Relaxed structures: TiCoPtAl

In TiCoPtAl, one Ti atom in 8 was replaced by Zr, Hf or Ta. All runs used one cell of 32 atoms, in which the atoms and the lattice relaxed.

TiCoPtAl (I-4m2), relaxed in HSE12s:
{"group": "I-4m2", "cell": {"a": 3.97, "c": 6.858}, "sites": [["Al", "2b", 0, 0, 0.5], ["Co", "2c", 0, 0.5, 0.25], ["Pt", "2d", 0, 0.5, 0.75], ["Ti", "2a", 0, 0, 0]]}

Zr substituting for Ti in TiCoPtAl (I-4m2), 1 in 8, relaxed in r2SCAN:
{"group": "I-4m2", "cell": {"a": 7.898, "c": 14.121}, "sites": [["Al", "2c", 0, 0.5, 0.25], ["Al", "2d", 0, 0.5, 0.75], ["Al", "4e", 0, 0, 0.249], ["Al", "8g", 0.2454, 0.2454, 0.5], ["Co", "8i", 0, 0.2492, 0.6254], ["Co", "8i", 0, 0.255, 0.128], ["Pt", "8i", 0, 0.2492, 0.3741], ["Pt", "8i", 0, 0.2556, 0.8723], ["Ti", "2b", 0, 0, 0.5], ["Ti", "4f", 0, 0.5, 0.0008], ["Ti", "8h", 0.2495, 0.2505, 0.25], ["Zr", "2a", 0, 0, 0]]}

Zr substituting for Ti in TiCoPtAl (I-4m2), 1 in 8, relaxed in PBEsol:
{"group": "I-4m2", "cell": {"a": 7.851, "c": 14.107}, "sites": [["Al", "2c", 0, 0.5, 0.25], ["Al", "2d", 0, 0.5, 0.75], ["Al", "4e", 0, 0, 0.2487], ["Al", "8g", 0.2455, 0.2455, 0.5], ["Co", "8i", 0, 0.2491, 0.6255], ["Co", "8i", 0, 0.2549, 0.1279], ["Pt", "8i", 0, 0.2491, 0.3741], ["Pt", "8i", 0, 0.2557, 0.8725], ["Ti", "2b", 0, 0, 0.5], ["Ti", "4f", 0, 0.5, 0.0011], ["Ti", "8h", 0.2495, 0.2505, 0.25], ["Zr", "2a", 0, 0, 0]]}

Zr substituting for Ti in TiCoPtAl (I-4m2), 1 in 8, relaxed in HSE06:
{"group": "I-4m2", "cell": {"a": 7.913, "c": 13.975}, "sites": [["Al", "2c", 0, 0.5, 0.25], ["Al", "2d", 0, 0.5, 0.75], ["Al", "4e", 0, 0, 0.2496], ["Al", "8g", 0.2456, 0.2456, 0.5], ["Co", "8i", 0, 0.2495, 0.6255], ["Co", "8i", 0, 0.2544, 0.128], ["Pt", "8i", 0, 0.2496, 0.3742], ["Pt", "8i", 0, 0.255, 0.8724], ["Ti", "2b", 0, 0, 0.5], ["Ti", "4f", 0, 0.5, 0.0004], ["Ti", "8h", 0.2497, 0.2503, 0.25], ["Zr", "2a", 0, 0, 0]]}

Zr substituting for Ti in TiCoPtAl (I-4m2), 1 in 8, relaxed in HSE12s:
{"group": "I-4m2", "cell": {"a": 7.983, "c": 13.781}, "sites": [["Al", "2c", 0, 0.5, 0.25], ["Al", "2d", 0, 0.5, 0.75], ["Al", "4e", 0, 0, 0.25], ["Al", "8g", 0.246, 0.246, 0.5], ["Co", "8i", 0, 0.2496, 0.6257], ["Co", "8i", 0, 0.2545, 0.1282], ["Pt", "8i", 0, 0.2498, 0.3743], ["Pt", "8i", 0, 0.2548, 0.8723], ["Ti", "2b", 0, 0, 0.5], ["Ti", "4f", 0, 0.5, 0], ["Ti", "8h", 0.2499, 0.2501, 0.25], ["Zr", "2a", 0, 0, 0]]}

Hf substituting for Ti in TiCoPtAl (I-4m2), 1 in 8, relaxed in r2SCAN:
{"group": "I-4m2", "cell": {"a": 7.891, "c": 14.114}, "sites": [["Al", "2c", 0, 0.5, 0.25], ["Al", "2d", 0, 0.5, 0.75], ["Al", "4e", 0, 0, 0.2491], ["Al", "8g", 0.246, 0.246, 0.5], ["Co", "8i", 0, 0.2495, 0.6253], ["Co", "8i", 0, 0.2544, 0.1274], ["Hf", "2a", 0, 0, 0], ["Pt", "8i", 0, 0.2493, 0.3742], ["Pt", "8i", 0, 0.2546, 0.8731], ["Ti", "2b", 0, 0, 0.5], ["Ti", "4f", 0, 0.5, 0.0009], ["Ti", "8h", 0.2497, 0.2503, 0.25]]}

Hf substituting for Ti in TiCoPtAl (I-4m2), 1 in 8, relaxed in PBEsol:
{"group": "I-4m2", "cell": {"a": 7.845, "c": 14.098}, "sites": [["Al", "2c", 0, 0.5, 0.25], ["Al", "2d", 0, 0.5, 0.75], ["Al", "4e", 0, 0, 0.2488], ["Al", "8g", 0.2459, 0.2459, 0.5], ["Co", "8i", 0, 0.2493, 0.6254], ["Co", "8i", 0, 0.2545, 0.1274], ["Hf", "2a", 0, 0, 0], ["Pt", "8i", 0, 0.2491, 0.3742], ["Pt", "8i", 0, 0.2549, 0.8732], ["Ti", "2b", 0, 0, 0.5], ["Ti", "4f", 0, 0.5, 0.0011], ["Ti", "8h", 0.2497, 0.2503, 0.25]]}

Hf substituting for Ti in TiCoPtAl (I-4m2), 1 in 8, relaxed in HSE06:
{"group": "I-4m2", "cell": {"a": 7.909, "c": 13.968}, "sites": [["Al", "2c", 0, 0.5, 0.25], ["Al", "2d", 0, 0.5, 0.75], ["Al", "4e", 0, 0, 0.2497], ["Al", "8g", 0.246, 0.246, 0.5], ["Co", "8i", 0, 0.2496, 0.6254], ["Co", "8i", 0, 0.2541, 0.1275], ["Hf", "2a", 0, 0, 0], ["Pt", "8i", 0, 0.2497, 0.3744], ["Pt", "8i", 0, 0.2544, 0.8728], ["Ti", "2b", 0, 0, 0.5], ["Ti", "4f", 0, 0.5, 0.0005], ["Ti", "8h", 0.2497, 0.2503, 0.25]]}

Hf substituting for Ti in TiCoPtAl (I-4m2), 1 in 8, relaxed in HSE12s:
{"group": "I-4m2", "cell": {"a": 7.978, "c": 13.775}, "sites": [["Al", "2c", 0, 0.5, 0.25], ["Al", "2d", 0, 0.5, 0.75], ["Al", "4e", 0, 0, 0.25], ["Al", "8g", 0.2464, 0.2464, 0.5], ["Co", "8i", 0, 0.2497, 0.6256], ["Co", "8i", 0, 0.254, 0.1276], ["Hf", "2a", 0, 0, 0], ["Pt", "8i", 0, 0.2499, 0.3745], ["Pt", "8i", 0, 0.2542, 0.8726], ["Ti", "2b", 0, 0, 0.5], ["Ti", "4f", 0, 0.5, 0.5001], ["Ti", "8h", 0.2498, 0.2502, 0.25]]}

Ta substituting for Ti in TiCoPtAl (I-4m2), 1 in 8, relaxed in r2SCAN:
{"group": "I-4m2", "cell": {"a": 7.871, "c": 14.109}, "sites": [["Al", "2c", 0, 0.5, 0.25], ["Al", "2d", 0, 0.5, 0.75], ["Al", "4e", 0, 0, 0.251], ["Al", "8g", 0.2479, 0.2479, 0.5], ["Co", "8i", 0, 0.2491, 0.1237], ["Co", "8i", 0, 0.25, 0.6243], ["Pt", "8i", 0, 0.2504, 0.3744], ["Pt", "8i", 0, 0.2515, 0.8726], ["Ta", "2a", 0, 0, 0], ["Ti", "2b", 0, 0, 0.5], ["Ti", "4f", 0, 0.5, 0.5002], ["Ti", "8h", 0.2496, 0.2504, 0.25]]}

Ta substituting for Ti in TiCoPtAl (I-4m2), 1 in 8, relaxed in PBEsol:
{"group": "I-4m2", "cell": {"a": 7.822, "c": 14.11}, "sites": [["Al", "2c", 0, 0.5, 0.25], ["Al", "2d", 0, 0.5, 0.75], ["Al", "4e", 0, 0, 0.251], ["Al", "8g", 0.2479, 0.2479, 0.5], ["Co", "8i", 0, 0.2492, 0.1239], ["Co", "8i", 0, 0.2499, 0.6243], ["Pt", "8i", 0, 0.2504, 0.3744], ["Pt", "8i", 0, 0.2517, 0.8726], ["Ta", "2a", 0, 0, 0], ["Ti", "2b", 0, 0, 0.5], ["Ti", "4f", 0, 0.5, 0.5001], ["Ti", "8h", 0.2496, 0.2504, 0.25]]}

Ta substituting for Ti in TiCoPtAl (I-4m2), 1 in 8, relaxed in HSE06:
{"group": "I-4m2", "cell": {"a": 7.859, "c": 14.058}, "sites": [["Al", "2c", 0, 0.5, 0.25], ["Al", "2d", 0, 0.5, 0.75], ["Al", "4e", 0, 0, 0.2512], ["Al", "8g", 0.2474, 0.2474, 0.5], ["Co", "8i", 0, 0.2496, 0.1245], ["Co", "8i", 0, 0.2504, 0.625], ["Pt", "8i", 0, 0.2504, 0.3746], ["Pt", "8i", 0, 0.2511, 0.8734], ["Ta", "2a", 0, 0, 0], ["Ti", "2b", 0, 0, 0.5], ["Ti", "4f", 0, 0.5, 0.5], ["Ti", "8h", 0.2498, 0.2502, 0.25]]}

Ta substituting for Ti in TiCoPtAl (I-4m2), 1 in 8, relaxed in HSE12s:
{"group": "I-4m2", "cell": {"a": 7.918, "c": 13.895}, "sites": [["Al", "2c", 0, 0.5, 0.25], ["Al", "2d", 0, 0.5, 0.75], ["Al", "4e", 0, 0, 0.2514], ["Al", "8g", 0.2477, 0.2477, 0.5], ["Co", "8i", 0, 0.2502, 0.1255], ["Co", "8i", 0, 0.2506, 0.6254], ["Pt", "8i", 0, 0.2503, 0.3748], ["Pt", "8i", 0, 0.2506, 0.8737], ["Ta", "2a", 0, 0, 0], ["Ti", "2b", 0, 0, 0.5], ["Ti", "4f", 0, 0.5, 0.0001], ["Ti", "8h", 0.2498, 0.2502, 0.25]]}
